Relaxed structures: Tl3NbS2Se2

Biaxial strain was applied to Tl3NbS2Se2 in the (001) plane. Positive strain is tensile. Indices refer to the conventional cell of the ordered crystal (Fmm2). The atoms and the rest of the lattice relaxed, so that the only stress is the imposed one.

Tl3NbS2Se2 (Fmm2), -1.2% biaxial strain in the (001) plane, relaxed in PBEsol (VASP):
{"group": "Fmm2", "cell": {"a": 10.331, "b": 11.105, "c": 7.783}, "sites": [["Nb", "4a", 0, 0, 0.9872], ["S", "8d", 0.1747, 0, 0.1619], ["Se", "8c", 0, 0.1816, 0.8165], ["Tl", "4a", 0, 0, 0.4776], ["Tl", "8b", 0.25, 0.25, 0.0392]]}

Tl3NbS2Se2 (Fmm2), -2.4% biaxial strain in the (001) plane, relaxed in PBEsol (VASP):
{"group": "Fmm2", "cell": {"a": 10.206, "b": 10.97, "c": 7.844}, "sites": [["Nb", "4a", 0, 0, 0.0131], ["S", "8d", 0.1759, 0, 0.8383], ["Se", "8c", 0, 0.1835, 0.1826], ["Tl", "4a", 0, 0, 0.5243], ["Tl", "8b", 0.25, 0.25, 0.4604]]}

Tl3NbS2Se2 (Fmm2), -3.6% biaxial strain in the (001) plane, relaxed in PBEsol (VASP):
{"group": "Fmm2", "cell": {"a": 10.08, "b": 10.835, "c": 7.913}, "sites": [["Nb", "4a", 0, 0, 0.9868], ["S", "8d", 0.177, 0, 0.1617], ["Se", "8c", 0, 0.1852, 0.8181], ["Tl", "4a", 0, 0, 0.4737], ["Tl", "8b", 0.25, 0.25, 0.0399]]}

Tl3NbS2Se2 (Fmm2), -3.6% biaxial strain in the (001) plane, other dimensions held, relaxed in PBEsol (VASP):
{"group": "Fmm2", "cell": {"a": 10.08, "b": 10.835, "c": 7.728}, "sites": [["Nb", "4a", 0, 0, 0.9869], ["S", "8d", 0.1776, 0, 0.1646], ["Se", "8c", 0, 0.1853, 0.8146], ["Tl", "4a", 0, 0, 0.4792], ["Tl", "8b", 0.25, 0.25, 0.0377]]}
